Crystal record: Sc3IrGa2AlGe2 (Amm2)

The starting structure is a calculated one from the Open Quantum Materials Database.

How was it computed?
Our DFT code relaxed the cell in r2SCAN, with our DFT code's soft PAW datasets, plane waves to 500 eV, Gaussian smearing of 0.1 eV. A copy was also relaxed with the hybrid HSE06 (our DFT code).

Computing times, on virtual CPUs of a shared AMD EPYC server
Method | k-points | One run
r2SCAN (our DFT code) | 8×6×6 | 1.9 min on 1 CPU
MS-B86bl (VASP) | 8×6×6 | not given
MS-PBEl (VASP) | 8×6×6 | not given
r2SCAN+SOC (our DFT code) | 8×6×6 | 2.7 min on 2 CPUs
HSE06 (our DFT code) | 8×6×6 | 3.9 min on 8 CPUs
One run is the wall time to compute the 9-atom cell from scratch, at fixed geometry with those k-points, plus any analysis of its bands, orbitals and charges, which differs between methods.

The resistivity is only the part that phonons cause in a perfect, ordered crystal, by the Boltzmann equation with harmonic phonons and no thermal expansion. In tests, half of 74 compounds measured 1.1 to 2 times r2SCAN's value, or 1.2 to 2.1 times PBEsol's, in part from their defects. A quarter measured more, carbides often several times as much, and a few about a third less than was computed. Spin-orbit coupling is left out, and can matter with Ir: in tests with Ta, W, Re, Ir and Pt, leaving it out put the resistivity 4 to 36% low. The mean over directions is the inverse of the mean conductivity, and is near a polycrystal's value. HSE06 tends to make a metal's bands too wide and its moments too large, so a GGA is often nearer to measurement.

Where are the atoms?
The crystal is orthorhombic (Amm2). Its primitive cell in fractional coordinates:
a, b, c = 4.063, 6.676, 6.676 Å; α, β, γ = 120.42°, 90°, 90°
Al 0.5 0.6462 0.6462
Sc 0 0.0008 0.0008
Sc 0 0.8255 0.4116
Sc 0 0.4116 0.8255
Ga 0.5 0.416 0.1738
Ga 0.5 0.1738 0.416
Ge 0.5 0.0765 0.7467
Ge 0.5 0.7467 0.0765
Ir 0 0.4177 0.4177

What does the calculation predict?
Property | Method and value
Formation energy (eV/atom) | r2SCAN gives −0.903, HSE06 gives −0.940
Volume per atom (Å³) | r2SCAN gives 17.35, HSE06 gives 17.35
Resistivity from phonons at 300 K (mean over directions), in μΩ cm | r2SCAN gives 40.2

It has no band gap in r2SCAN, and the states at the Fermi level are mainly Sc d. It has none in HSE06 either.

What is known of its stability?
At 0 K, r2SCAN finds no imaginary vibration in a supercell of 108 atoms.